Computed properties of CdHg3Zn6S10 (Pm)

CdHg3Zn6S10 was derived from Hg2Zn3S5 (R3m; itself made from ZnS by substitution) by replacing 25% of the Hg by Cd in an ordered pattern.

Structure relaxed by PBEsol in the program VASP. Also run on that structure: the hybrid HSE06 (VASP). Relaxed separately: the machine-learned potential SevenNet-l3i5.

Computing times, on virtual CPUs of a shared Intel Xeon server
Method | k-points | One run
PBEsol (VASP) | 5×3×1 | 5 min on 1 CPU
M06-SX (VASP) | 3×2×1 | 3.2 min on 12 CPUs
HSE06 (VASP) | 3×2×1 | 3.1 min on 12 CPUs
SevenNet-l3i5 | n/a | under 1 s on 1 CPU
One run is the wall time to compute the 20-atom cell from scratch, at fixed geometry with those k-points, plus any analysis of its bands, orbitals and charges, which differs between methods.

Spin-orbit coupling is left out of the properties listed below, though the crystal holds Hg. The formation energy's elemental references include the S8 molecule.

The crystal is monoclinic (Pm). Its primitive cell in POSCAR format:
CdHg3Zn6S10
1.0
0 -3.9173 0
-6.7705 0 0.0018
2.2613 0 -16.2425
S Zn Cd Hg
10 6 1 3
Direct
0 0.317 0.9491
0.5 0.8176 0.9489
0 0.9197 0.7602
0.5 0.4208 0.7629
0.5 0.0123 0.542
0 0.5138 0.5417
0 0.7847 0.3561
0.5 0.2846 0.3559
0 0.0452 0.1346
0.5 0.5457 0.1344
0 0.2667 0.8061
0.5 0.7704 0.8059
0.5 0.9663 0.3995
0 0.4652 0.3993
0 0.9985 0.9928
0.5 0.4987 0.9926
0 0.8682 0.6055
0.5 0.3693 0.6091
0 0.7341 0.2019
0.5 0.2344 0.2015

Property | Method and value
Band gap (eV) | PBEsol gives 0.64, HSE06 gives 1.79
Formation energy (eV/atom) | PBEsol gives −0.566, SevenNet-l3i5 gives −0.558
Volume per atom (Å³) | PBEsol gives 21.54, SevenNet-l3i5 gives 22.75
Harmonic-mean electron mass (m_e) | PBEsol gives 0.102
Harmonic-mean hole mass (m_e) | PBEsol gives 0.33

In PBEsol the gap is direct in this ordered cell; the valence edge is mainly S p; the conduction edge is mainly S s, Zn s and Hg s.